Relaxed structures from a DFT study of SnO2 (P42/mnm) with Ti on 3.12% of the Sn sites (8.6×10²⁰ cm⁻³); periodic array of neutral dopants, at the undoped r2SCAN lattice

They can include metastable forms, forms that only their symmetry keeps from distorting, and reference structures, such as a clean host or a free molecule. Many lattices were held, and may come from another functional.

A doped cell (64 O, 31 Sn and 1 Ti atoms), relaxed in r2SCAN on the undoped crystal's lattice:
96
Lattice="9.5187 0 6.4018 0 9.5187 6.4018 -9.5187 0 6.4018" pbc="T T T"
Ti 0 0 0
O -0.903 0.903 1.518
Sn -4.759 0 3.201
Sn 0 0 3.168
Sn 4.759 0 3.201
O -3.292 1.446 3.193
O 1.448 1.448 3.191
O -1.446 3.292 3.193
Sn 0 4.759 3.201
O -5.684 0.921 4.805
O -0.921 0.921 4.787
O 3.829 0.921 4.797
Sn -2.376 2.376 4.798
Sn 2.379 2.379 4.797
O 0.921 3.829 4.797
O -0.921 5.684 4.805
Sn 0 0 6.402
Sn 4.754 0.003 6.402
O -8.103 1.416 6.402
O -3.298 1.451 6.402
O 1.455 1.455 6.402
O 6.195 1.469 6.402
O -6.221 3.297 6.402
O -1.451 3.298 6.402
O 3.302 3.302 6.402
Sn -4.759 4.759 6.402
Sn 0.003 4.754 6.402
Sn 4.759 4.759 6.402
O -3.297 6.221 6.402
O 1.469 6.195 6.402
O -1.416 8.103 6.402
O 0.903 8.616 7.92
O -5.684 0.921 7.998
O -0.921 0.921 8.016
O 3.829 0.921 8.006
Sn -7.153 2.365 7.99
Sn -2.376 2.376 8.005
Sn 2.379 2.379 8.007
Sn 7.148 2.37 7.994
O -3.833 3.833 8.002
O 0.921 3.829 8.006
O 5.686 3.833 8.006
O -5.686 5.686 8.002
O -0.921 5.684 7.998
O 3.833 5.686 8.006
Sn 2.37 7.148 7.994
Sn -2.365 7.153 7.99
Sn 0 0 9.636
O -3.292 1.446 9.61
O 1.448 1.448 9.613
O -6.221 3.298 9.593
O -1.446 3.292 9.61
O 3.298 3.298 9.613
Sn -4.759 4.759 9.603
Sn 0 4.759 9.603
Sn 4.759 4.759 9.602
O -3.298 6.221 9.593
O 1.446 6.226 9.595
O 6.221 6.221 9.613
O -1.448 8.07 9.592
O 3.292 8.073 9.595
Sn -2.37 2.37 11.212
Sn 2.365 2.365 11.215
O -3.833 3.833 11.199
O 0.921 3.835 11.207
O 5.686 3.833 11.204
O -5.686 5.686 11.199
O -0.921 5.69 11.199
O 3.833 5.686 11.204
Sn -7.148 7.148 11.212
Sn -2.379 7.14 11.199
Sn 2.376 7.143 11.2
Sn 7.153 7.153 11.215
O -3.829 8.597 11.199
O 0.921 8.598 11.189
O 5.684 8.598 11.207
O -0.903 0.903 11.286
O -1.469 3.324 12.804
Sn -0.003 4.765 12.804
O -3.302 6.216 12.804
O 1.451 6.221 12.804
O -6.195 8.05 12.804
O -1.455 8.064 12.804
O 3.298 8.068 12.804
Sn -4.754 9.515 12.804
O 0.921 3.835 14.4
O -0.921 5.69 14.408
Sn -2.379 7.14 14.408
Sn 2.376 7.143 14.407
O -3.829 8.597 14.408
O 0.921 8.598 14.418
O 5.684 8.598 14.4
O 1.446 6.226 16.012
O -1.448 8.07 16.015
O 3.292 8.073 16.012
O 0.903 8.616 17.687
